Relaxed structures: Mg4SSeTe2

The S and Te atoms of Mg4SSeTe2 were arranged in different patterns on the sites that they share. All patterns used one cell of 16 atoms with 6 of these sites, and the atoms and the lattice relaxed.

Mg4SSeTe2 (Pm), Pm order with 46% unlike pairs, relaxed in PBEsol (VASP):
{"group": "Pm", "cell": {"a": 7.015, "b": 4.331, "c": 7.51, "beta": 90.01}, "sites": [["Mg", "1a", 0.0274, 0, 0.0105], ["Mg", "1a", 0.4825, 0, 0.6671], ["Mg", "1b", 0.0279, 0.5, 0.4899], ["Mg", "1b", 0.466, 0.5, 0.1659], ["S", "1b", 0.1171, 0.5, 0.1657], ["Se", "1a", 0.1173, 0, 0.6684], ["Te", "1a", 0.628, 0, 0.0037], ["Te", "1b", 0.6299, 0.5, 0.4955]]}

Mg4SSeTe2 (Pm), Pm order with 62% unlike pairs, relaxed in PBEsol (VASP):
{"group": "Pm", "cell": {"a": 6.987, "b": 4.346, "c": 7.504, "beta": 90.09}, "sites": [["Mg", "1a", 0.4903, 0, 0.3053], ["Mg", "1a", 0.97, 0, 0.0169], ["Mg", "1b", 0.0218, 0.5, 0.4863], ["Mg", "1b", 0.5246, 0.5, 0.8577], ["S", "1a", 0.6189, 0, 0], ["Se", "1a", 0.1228, 0, 0.3277], ["Te", "1b", 0.1243, 0.5, 0.8429], ["Te", "1b", 0.6233, 0.5, 0.4964]]}

Mg4SSeTe2 (Cm), relaxed in PBEsol (VASP):
{"group": "Cm", "cell": {"a": 13.983, "b": 8.665, "c": 10.257, "beta": 132.81}, "sites": [["Mg", "2a", 0.0072, 0, 0.516], ["Mg", "2a", 0.0627, 0.5, 0.1656], ["Mg", "2a", 0.1107, 0, 0.1931], ["Mg", "2a", 0.4974, 0, 0.4959], ["Mg", "4b", 0.2606, 0.236, 0.9975], ["Mg", "4b", 0.3203, 0.2272, 0.6508], ["S", "2a", 0.321, 0, 0.5036], ["S", "2a", 0.3888, 0, 0.1715], ["Se", "4b", 0.1419, 0.249, 0.6636], ["Te", "2a", 0.3031, 0.5, 0.5007], ["Te", "2a", 0.4056, 0.5, 0.1749], ["Te", "4b", 0.0603, 0.2543, 0.9941]]}
